Relaxed structures: NbW3Se8

Biaxial strain was applied to NbW3Se8 in the (010) plane. Positive strain is tensile. Indices refer to the conventional cell of the ordered crystal (Pmm2). On the hexagonal axes of the simpler crystal in which Nb and W aren't told apart, (010) is of the type {0001}. The atoms and the rest of the lattice relaxed, so that the only stress is the imposed one.

NbW3Se8 (Pmm2), -1% biaxial strain in the (010) plane, relaxed in PBE+D3(BJ) (VASP):
{"group": "Pmm2", "cell": {"a": 3.284, "b": 12.703, "c": 5.689}, "sites": [["Nb", "1c", 0.5, 0, 0.325], ["Se", "2g", 0, 0.1369, 0.164], ["Se", "2g", 0, 0.3674, 0.8333], ["Se", "2h", 0.5, 0.1316, 0.6693], ["Se", "2h", 0.5, 0.3675, 0.3334], ["W", "1a", 0, 0, 0.8415], ["W", "1b", 0, 0.5, 0.1666], ["W", "1d", 0.5, 0.5, 0.6668]]}

NbW3Se8 (Pmm2), -2% biaxial strain in the (010) plane, relaxed in PBE+D3(BJ) (VASP):
{"group": "Pmm2", "cell": {"a": 3.251, "b": 12.756, "c": 5.632}, "sites": [["Nb", "1c", 0.5, 0, 0.3252], ["Se", "2g", 0, 0.1374, 0.1641], ["Se", "2g", 0, 0.3669, 0.8333], ["Se", "2h", 0.5, 0.1321, 0.6691], ["Se", "2h", 0.5, 0.367, 0.3334], ["W", "1a", 0, 0, 0.8414], ["W", "1b", 0, 0.5, 0.1666], ["W", "1d", 0.5, 0.5, 0.6668]]}

NbW3Se8 (Pmm2), -3% biaxial strain in the (010) plane, relaxed in PBE+D3(BJ) (VASP):
{"group": "Pmm2", "cell": {"a": 3.218, "b": 12.807, "c": 5.574}, "sites": [["Nb", "1c", 0.5, 0, 0.3255], ["Se", "2g", 0, 0.1378, 0.1642], ["Se", "2g", 0, 0.3664, 0.8333], ["Se", "2h", 0.5, 0.1325, 0.669], ["Se", "2h", 0.5, 0.3665, 0.3335], ["W", "1a", 0, 0, 0.8411], ["W", "1b", 0, 0.5, 0.1666], ["W", "1d", 0.5, 0.5, 0.6669]]}

NbW3Se8 (Pmm2), -3% biaxial strain in the (010) plane, other dimensions held, relaxed in PBE+D3(BJ) (VASP):
{"group": "Pmm2", "cell": {"a": 3.218, "b": 12.654, "c": 5.574}, "sites": [["Nb", "1c", 0.5, 0, 0.3259], ["Se", "2g", 0, 0.1391, 0.1643], ["Se", "2g", 0, 0.365, 0.8333], ["Se", "2h", 0.5, 0.134, 0.669], ["Se", "2h", 0.5, 0.3651, 0.3335], ["W", "1a", 0, 0, 0.8406], ["W", "1b", 0, 0.5, 0.1666], ["W", "1d", 0.5, 0.5, 0.6669]]}
